Ba6NiAu (P-31c)

The starting structure is a calculated one from the Alexandria database (agm005785731).

How was it computed?
Structure relaxed by r2SCAN in our DFT code. Also run on that structure: the hybrid HSE06 (our DFT code). Relaxed separately: PBEsol (our DFT code).

Computing times, on virtual CPUs of a shared AMD EPYC server
Method | k-points | One run
r2SCAN (our DFT code) | 5×5×2 | 63 s on 2 CPUs
r2SCAN (VASP) | 5×5×2 | not given
PBEsol (our DFT code) | 5×5×2 | 60 s on 1 CPU
r2SCAN (our DFT code, second run) | 5×5×2 | 53 s on 2 CPUs
MS1 (VASP) | 5×5×2 | not given
HSE06 (our DFT code) | 5×5×2 | 1.7 min on 12 CPUs
One run is the wall time to compute the 16-atom cell from scratch, at fixed geometry with those k-points, plus any analysis of its bands, orbitals and charges, which differs between methods.

The properties listed below are for a state with no moment on Ni. HSE06 tends to make a metal's bands too wide and its moments too large, so a GGA is often nearer to measurement. The density of states is a broadened average over interpolated bands, and can be 20% or more from the value at the Fermi level itself.

Where are the atoms?
The crystal is trigonal (P-31c). Its primitive cell in fractional coordinates:
a, b, c = 7.894, 7.894, 15.122 Å; α, β, γ = 90°, 90°, 120°
Ni 0 0 0
Ni 0 0 0.5
Ba 0.0061 0.3223 0.1213
Ba 0.9939 0.6777 0.8787
Ba 0.6777 0.6838 0.1213
Ba 0.3223 0.3162 0.8787
Ba 0.3162 0.9939 0.1213
Ba 0.6838 0.0061 0.8787
Ba 0.6777 0.9939 0.3787
Ba 0.3223 0.0061 0.6213
Ba 0.3162 0.3223 0.3787
Ba 0.6838 0.6777 0.6213
Ba 0.0061 0.6838 0.3787
Ba 0.9939 0.3162 0.6213
Au 0.3333 0.6667 0.25
Au 0.6667 0.3333 0.75

What does the calculation predict?
Formation energy (eV/atom): r2SCAN gives −0.194, PBEsol gives −0.179
Volume per atom (Å³): r2SCAN gives 51.01, PBEsol gives 46.92
Bulk modulus (GPa): PBEsol gives 14
Density of states within 0.4 eV of E_F (states/eV per atom): r2SCAN gives 0.91, HSE06 gives 0.76, PBEsol gives 0.92
Shear modulus (GPa): PBEsol gives 8
Debye temperature from elasticity (K): PBEsol gives 121

It has no band gap in r2SCAN. It has none in HSE06 either.

What is known of its stability?
At 0 K, PBEsol finds no imaginary vibration at the zone centre.